Relaxed structures: ZnZrN2

In ZnZrN2, every Zn atom was replaced by Mg, Cu or Cd. Each began in the structure of ZnZrN2, and the atoms and the lattice relaxed within its symmetry.

ZnZrN2 (P3m1), relaxed in r2SCAN (our DFT code):
{"group": "P3m1", "cell": {"a": 3.279, "c": 5.275}, "sites": [["N", "1a", 0, 0, 0.633], ["N", "1c", "2/3", "1/3", 0.1896], ["Zn", "1a", 0, 0, 0.9998], ["Zr", "1b", "1/3", "2/3", 0.4478]]}

ZnZrN2 (P3m1), relaxed in PBEsol (our DFT code):
{"group": "P3m1", "cell": {"a": 3.262, "c": 5.238}, "sites": [["N", "1a", 0, 0, 0.6334], ["N", "1c", "2/3", "1/3", 0.1894], ["Zn", "1a", 0, 0, 0.0007], ["Zr", "1b", "1/3", "2/3", 0.4467]]}

ZnZrN2 (P3m1), relaxed in BLYP (VASP):
{"group": "P3m1", "cell": {"a": 3.335, "c": 5.391}, "sites": [["N", "1a", 0, 0, 0.6308], ["N", "1c", "2/3", "1/3", 0.1933], ["Zn", "1a", 0, 0, 0.998], ["Zr", "1b", "1/3", "2/3", 0.4481]]}

ZnZrN2 (P3m1), relaxed in vdW-DF3-opt1 (Quantum ESPRESSO):
{"group": "P3m1", "cell": {"a": 3.271, "c": 5.256}, "sites": [["N", "1a", 0, 0, 0.6332], ["N", "1c", "2/3", "1/3", 0.19], ["Zn", "1a", 0, 0, 0.0003], ["Zr", "1b", "1/3", "2/3", 0.4466]]}

MgZrN2 (P3m1), relaxed in PBEsol (our DFT code):
{"group": "P3m1", "cell": {"a": 3.266, "c": 5.435}, "sites": [["Mg", "1a", 0, 0, 0.9998], ["N", "1a", 0, 0, 0.6277], ["N", "1c", "2/3", "1/3", 0.1935], ["Zr", "1b", "1/3", "2/3", 0.4492]]}

MgZrN2 (P3m1), relaxed in BLYP (VASP):
{"group": "P3m1", "cell": {"a": 3.325, "c": 5.508}, "sites": [["Mg", "1a", 0, 0, 0.0008], ["N", "1a", 0, 0, 0.6287], ["N", "1c", "2/3", "1/3", 0.1899], ["Zr", "1b", "1/3", "2/3", 0.4506]]}

MgZrN2 (P3m1), relaxed in vdW-DF3-opt1 (Quantum ESPRESSO):
{"group": "P3m1", "cell": {"a": 3.273, "c": 5.441}, "sites": [["Mg", "1a", 0, 0, 0], ["N", "1a", 0, 0, 0.6285], ["N", "1c", "2/3", "1/3", 0.1922], ["Zr", "1b", "1/3", "2/3", 0.4494]]}

MgZrN2 (P3m1), relaxed in HSE06 (our DFT code):
{"group": "P3m1", "cell": {"a": 3.272, "c": 5.431}, "sites": [["Mg", "1a", 0, 0, 0.9999], ["N", "1a", 0, 0, 0.6277], ["N", "1c", "2/3", "1/3", 0.1928], ["Zr", "1b", "1/3", "2/3", 0.4497]]}

CuZrN2 (P3m1), relaxed in PBEsol (our DFT code):
{"group": "P3m1", "cell": {"a": 3.249, "c": 5.108}, "sites": [["Cu", "1a", 0, 0, 0.0099], ["N", "1a", 0, 0, 0.6373], ["N", "1c", "2/3", "1/3", 0.1797], ["Zr", "1b", "1/3", "2/3", 0.4432]]}

CuZrN2 (P3m1), relaxed in BLYP (VASP):
{"group": "P3m1", "cell": {"a": 3.329, "c": 5.28}, "sites": [["Cu", "1a", 0, 0, 0.0037], ["N", "1a", 0, 0, 0.6324], ["N", "1c", "2/3", "1/3", 0.1886], ["Zr", "1b", "1/3", "2/3", 0.4453]]}

CuZrN2 (P3m1), relaxed in vdW-DF3-opt1 (Quantum ESPRESSO):
{"group": "P3m1", "cell": {"a": 3.259, "c": 5.128}, "sites": [["Cu", "1a", 0, 0, 0.0092], ["N", "1a", 0, 0, 0.6368], ["N", "1c", "2/3", "1/3", 0.1808], ["Zr", "1b", "1/3", "2/3", 0.4433]]}

CuZrN2 (P3m1), relaxed in HSE06 (our DFT code):
{"group": "P3m1", "cell": {"a": 3.269, "c": 5.167}, "sites": [["Cu", "1a", 0, 0, 0.0082], ["N", "1a", 0, 0, 0.631], ["N", "1c", "2/3", "1/3", 0.1847], ["Zr", "1b", "1/3", "2/3", 0.4462]]}

CdZrN2 (P3m1), relaxed in PBEsol (our DFT code):
{"group": "P3m1", "cell": {"a": 3.328, "c": 5.678}, "sites": [["Cd", "1a", 0, 0, 0.9884], ["N", "1a", 0, 0, 0.6142], ["N", "1c", "2/3", "1/3", 0.2216], ["Zr", "1b", "1/3", "2/3", 0.4459]]}

CdZrN2 (P3m1), relaxed in BLYP (VASP):
{"group": "P3m1", "cell": {"a": 3.407, "c": 5.862}, "sites": [["Cd", "1a", 0, 0, 0.9868], ["N", "1a", 0, 0, 0.6112], ["N", "1c", "2/3", "1/3", 0.2253], ["Zr", "1b", "1/3", "2/3", 0.4468]]}

CdZrN2 (P3m1), relaxed in vdW-DF3-opt1 (Quantum ESPRESSO):
{"group": "P3m1", "cell": {"a": 3.339, "c": 5.717}, "sites": [["Cd", "1a", 0, 0, 0.9877], ["N", "1a", 0, 0, 0.6136], ["N", "1c", "2/3", "1/3", 0.2231], ["Zr", "1b", "1/3", "2/3", 0.4458]]}

CdZrN2 (P3m1), relaxed in HSE06 (our DFT code):
{"group": "P3m1", "cell": {"a": 3.337, "c": 5.709}, "sites": [["Cd", "1a", 0, 0, 0.9885], ["N", "1a", 0, 0, 0.6135], ["N", "1c", "2/3", "1/3", 0.2217], ["Zr", "1b", "1/3", "2/3", 0.4464]]}

CdZrN2 (P3m1), held on the lattice of ZnZrN2, relaxed in r2SCAN (our DFT code):
{"group": "P3m1", "cell": {"a": 3.279, "c": 5.275}, "sites": [["Cd", "1a", 0, 0, 0.994], ["N", "1a", 0, 0, 0.6125], ["N", "1c", "2/3", "1/3", 0.2158], ["Zr", "1b", "1/3", "2/3", 0.4478]]}

CdZrN2 (P3m1), held on the lattice of ZnZrN2, relaxed in PBEsol (our DFT code):
{"group": "P3m1", "cell": {"a": 3.262, "c": 5.238}, "sites": [["Cd", "1a", 0, 0, 0.9944], ["N", "1a", 0, 0, 0.6128], ["N", "1c", "2/3", "1/3", 0.2158], ["Zr", "1b", "1/3", "2/3", 0.4471]]}

CdZrN2 (P3m1), held on the lattice of ZnZrN2, relaxed in BLYP (VASP):
{"group": "P3m1", "cell": {"a": 3.335, "c": 5.391}, "sites": [["Cd", "1a", 0, 0, 0.9925], ["N", "1a", 0, 0, 0.6108], ["N", "1c", "2/3", "1/3", 0.2188], ["Zr", "1b", "1/3", "2/3", 0.4479]]}

CdZrN2 (P3m1), held on the lattice of ZnZrN2, relaxed in vdW-DF3-opt1 (Quantum ESPRESSO):
{"group": "P3m1", "cell": {"a": 3.271, "c": 5.256}, "sites": [["Cd", "1a", 0, 0, 0.9939], ["N", "1a", 0, 0, 0.612], ["N", "1c", "2/3", "1/3", 0.217], ["Zr", "1b", "1/3", "2/3", 0.4471]]}

CdZrN2 (P3m1), held on the lattice of ZnZrN2, relaxed in HSE06 (our DFT code):
{"group": "P3m1", "cell": {"a": 3.271, "c": 5.285}, "sites": [["Cd", "1a", 0, 0, 0.9937], ["N", "1a", 0, 0, 0.6125], ["N", "1c", "2/3", "1/3", 0.2165], ["Zr", "1b", "1/3", "2/3", 0.4474]]}
